Relaxed structures: GaN

Shear strain was applied to GaN between [0001] and [1-100]. The strain is the decrease of the right angle between them, in hundredths of a radian. Only the atoms relaxed in the strained cells.

GaN (P63mc), +1.5% shear strain between [0001] and [1-100], relaxed in r2SCAN (VASP):
{"group": "Cm", "cell": {"a": 5.523, "b": 3.189, "c": 5.194, "beta": 90.86}, "sites": [["Ga", "2a", 0.1672, 0.5, 0.0001], ["Ga", "2a", 0.334, 0, 0.5001], ["N", "2a", 0.1662, 0.5, 0.3767], ["N", "2a", 0.3327, 0, 0.8767]]}

GaN (P63mc), +1.5% shear strain between [0001] and [1-100], relaxed in PBEsol (VASP):
{"group": "Cm", "cell": {"a": 5.511, "b": 3.181, "c": 5.184, "beta": 90.86}, "sites": [["Ga", "2a", 0.1672, 0.5, 0.0001], ["Ga", "2a", 0.3339, 0, 0.5001], ["N", "2a", 0.1661, 0.5, 0.3767], ["N", "2a", 0.3327, 0, 0.8767]]}

GaN (P63mc), +1.5% shear strain between [0001] and [1-100], relaxed in PBEsol+D3 (SIESTA):
{"group": "Cm", "cell": {"a": 5.503, "b": 3.177, "c": 5.193, "beta": 90.86}, "sites": [["Ga", "2a", 0.1672, 0.5, 0.0006], ["Ga", "2a", 0.334, 0, 0.5006], ["N", "2a", 0.1661, 0.5, 0.3762], ["N", "2a", 0.3326, 0, 0.8762]]}

GaN (P63mc), +3% shear strain between [0001] and [1-100], relaxed in r2SCAN (VASP):
{"group": "Cm", "cell": {"a": 5.524, "b": 3.189, "c": 5.194, "beta": 91.72}, "sites": [["Ga", "2a", 0.1676, 0.5, 0.0002], ["Ga", "2a", 0.3347, 0, 0.5001], ["N", "2a", 0.1658, 0.5, 0.3767], ["N", "2a", 0.3319, 0, 0.8767]]}

GaN (P63mc), +3% shear strain between [0001] and [1-100], relaxed in PBEsol (VASP):
{"group": "Cm", "cell": {"a": 5.511, "b": 3.181, "c": 5.184, "beta": 91.72}, "sites": [["Ga", "2a", 0.1678, 0.5, 0.0001], ["Ga", "2a", 0.3345, 0, 0.5001], ["N", "2a", 0.1656, 0.5, 0.3767], ["N", "2a", 0.3321, 0, 0.8767]]}

GaN (P63mc), +3% shear strain between [0001] and [1-100], relaxed in PBEsol+D3 (SIESTA):
{"group": "Cm", "cell": {"a": 5.503, "b": 3.177, "c": 5.194, "beta": 91.72}, "sites": [["Ga", "2a", 0.1679, 0.5, 0.0007], ["Ga", "2a", 0.3346, 0, 0.5006], ["N", "2a", 0.1655, 0.5, 0.3762], ["N", "2a", 0.332, 0, 0.8762]]}

GaN (P63mc), +4.5% shear strain between [0001] and [1-100], relaxed in r2SCAN (VASP):
{"group": "Cm", "cell": {"a": 5.524, "b": 3.189, "c": 5.195, "beta": 92.58}, "sites": [["Ga", "2a", 0.1682, 0.5, 0.0002], ["Ga", "2a", 0.3353, 0, 0.5001], ["N", "2a", 0.1653, 0.5, 0.3766], ["N", "2a", 0.3312, 0, 0.8766]]}

GaN (P63mc), +4.5% shear strain between [0001] and [1-100], relaxed in PBEsol (VASP):
{"group": "Cm", "cell": {"a": 5.512, "b": 3.181, "c": 5.185, "beta": 92.58}, "sites": [["Ga", "2a", 0.1683, 0.5, 0.0002], ["Ga", "2a", 0.3351, 0, 0.5002], ["N", "2a", 0.1652, 0.5, 0.3766], ["N", "2a", 0.3313, 0, 0.8766]]}

GaN (P63mc), +4.5% shear strain between [0001] and [1-100], relaxed in PBEsol+D3 (SIESTA):
{"group": "Cm", "cell": {"a": 5.504, "b": 3.177, "c": 5.195, "beta": 92.58}, "sites": [["Ga", "2a", 0.1685, 0.5, 0.0007], ["Ga", "2a", 0.3352, 0, 0.5007], ["N", "2a", 0.165, 0.5, 0.3761], ["N", "2a", 0.3313, 0, 0.8761]]}
